Computed properties of V2WNi9 (R3m)

V2WNi9 was derived from V2WCo9 (R3m) by replacing Co by Ni.

We optimised the atoms and lattice with plane-wave PBEsol in VASP, keeping the symmetry. For comparison we relaxed it with the machine-learned potential PET-OMat-S.

Computing times, on virtual CPUs of a shared server
Method | k-points | One run
PBEsol (VASP) | 8×8×8 | 3.6 min on 16 CPUs
TPSS (VASP) | 8×8×8 | 22 min on 16 CPUs
PET-OMat-S | n/a | under 1 s on 1 CPU
One run is the wall time to compute the 12-atom cell from scratch, at fixed geometry with those k-points, plus any analysis of its bands, orbitals and charges, which differs between methods.

The density of states is a broadened average over interpolated bands, and can be 20% or more from the value at the Fermi level itself. The orbitals' densities at the program's own Fermi level add up to more than the PBEsol density of states. Two such values in three are over 10% too low, and some by half. The spins were started parallel, and another order may lie lower.

The crystal is trigonal (R3m). Its primitive cell in extended XYZ format, in Å:
12
Lattice="4.9694 0 0 -2.4847 -4.3036 0 0 2.8691 -6.2153" pbc="T T T"
V 0 0 -4.051
V 2.485 -1.435 -6.209
Ni -1.231 -2.158 -4.198
Ni 1.231 -2.158 -4.198
Ni 2.485 0.013 -4.198
Ni 3.72 0.722 -2.03
Ni 1.25 0.722 -2.03
Ni 0 -1.443 -2.03
Ni 1.239 0.715 -6.21
Ni 0 -1.43 -6.21
Ni -1.239 0.715 -6.21
W 2.485 -1.435 -2.148

Property | PBEsol | PET-OMat-S
Formation energy (eV/atom) | −0.161 | −0.134
Spin moment per atom (μB) | 0.05 | n/a
Volume per atom (Å³) | 11.08 | 11.46
Bulk modulus (GPa) | n/a | 215
Density of states within 0.4 eV of E_F (states/eV per atom) | 0.98 | n/a

It has no band gap in PBEsol, and the states at the Fermi level are mainly Ni d and V d.

At 0 K, PET-OMat-S finds no imaginary vibration in a supercell of 48 atoms.